Monoclinic Sn2Cd2Se3Te from first principles

This crystal was derived from Mg2Cd2Se3Te (C2) by replacing Mg by Sn.

We optimised the atoms and lattice with plane-wave r2SCAN in VASP, keeping the symmetry. For comparison we relaxed it with PBEsol (VASP) and the machine-learned potential PET-MAD-S 1.6+D3(BJ).

Computing times, on virtual CPUs of a shared Intel Xeon server
Method | k-points | One run
r2SCAN (VASP) | 5×5×5 | 4.6 min on 4 CPUs
PBEsol (VASP) | 5×5×5 | 5.5 min on 1 CPU
mTASK (VASP) | 5×5×5 | 9.2 min on 2 CPUs
HSE06 (VASP) | 3×3×3 | 7.3 min on 16 CPUs
HSEsol (VASP) | 3×3×3 | 7 min on 16 CPUs
PET-MAD-S 1.6+D3(BJ) | n/a | under 1 s on 1 CPU
One run is the wall time to compute the 8-atom cell from scratch, at fixed geometry with those k-points, plus any analysis of its bands, orbitals and charges, which differs between methods.

The cell's proportions changed by 97% as it relaxed.

Property | r2SCAN | PBEsol | PET-MAD-S 1.6+D3(BJ)
Formation energy (eV/atom) | −0.464 | −0.401 | −0.488
Volume per atom (Å³) | 26.38 | 25.46 | 25.83
Bulk modulus (GPa) | 55 | 58 | 55
Shear modulus (GPa) | 25 | 24 | 26
Debye temperature from elasticity (K) | 217 | 213 | 221
Highest TO phonon at Γ (cm⁻¹) | n/a | 145 | 150

It has no band gap in r2SCAN.

At 0 K, PBEsol finds no imaginary vibration at the zone centre.

The crystal is monoclinic, C2/m (No. 12), with a = 13.895 Å, b = 4.243 Å, c = 7.285 Å, β = 100.6°. Its sites are Sn 4i (0.1327, 0, 0.862); Se 2c (0, 0, 1/2), 4i (0.2445, 0, 0.269); Cd 4i (0.3742, 0, 0.612); Te 2b (0, 1/2, 0). Cd has 5 Se at 2.80 to 2.96 and 1 Te at 3.04 Å; Sn has 4 Se at 2.92 to 3.09 and 2 Te at 3.10 Å.